Relaxed structures: Hg3Te2Br2

One point defect at a time was put into Hg3Te2Br2: Br vacancy; Br-on-Te antisite. The perfect cell has 28 atoms. Its lattice was held, and the atoms relaxed.

Hg3Te2Br2 (I213), relaxed in PBEsol (VASP):
{"group": "I2_13", "cell": {"a": 9.589}, "sites": [["Br", "8a", 0.0107, 0.0107, 0.0107], ["Hg", "12b", 0, 0.25, 0.3144], ["Te", "8a", 0.2227, 0.2773, 0.7227]]}

A neutral Br vacancy in Hg3Te2Br2 (I213), 28-atom cell, relaxed in PBEsol (VASP):
{"group": "R3", "cell": {"a": 13.561, "c": 16.609}, "sites": [["Br", "3a", 0, 0, 0.0202], ["Br", "9b", 0.154, 0.8087, 0.8282], ["Br", "9b", 0.1633, 0.8114, 0.3267], ["Hg", "9b", 0.0235, 0.8012, 0.979], ["Hg", "9b", 0.0266, 0.7625, 0.4728], ["Hg", "9b", 0.0648, 0.1913, 0.1924], ["Hg", "9b", 0.0769, 0.1938, 0.6892], ["Te", "3a", 0, 0, 0.2808], ["Te", "3a", 0, 0, 0.7765], ["Te", "9b", 0.1485, 0.3567, 0.5736], ["Te", "9b", 0.15, 0.3542, 0.0758]]}

A neutral Br-on-Te antisite in Hg3Te2Br2 (I213), 28-atom cell, relaxed in PBEsol (VASP):
{"group": "R3", "cell": {"a": 13.561, "c": 16.609}, "sites": [["Br", "3a", 0, 0, 0.0171], ["Br", "3a", 0, 0, 0.2509], ["Br", "3a", 0, 0, 0.5221], ["Br", "9b", 0.0049, 0.5137, 0.9905], ["Br", "9b", 0.1508, 0.8068, 0.8295], ["Hg", "9b", 0.0069, 0.7888, 0.9909], ["Hg", "9b", 0.0178, 0.7891, 0.4849], ["Hg", "9b", 0.0413, 0.2091, 0.1912], ["Hg", "9b", 0.0504, 0.1821, 0.6833], ["Te", "3a", 0, 0, 0.7791], ["Te", "9b", 0.1445, 0.3533, 0.5725], ["Te", "9b", 0.1547, 0.3576, 0.0675]]}
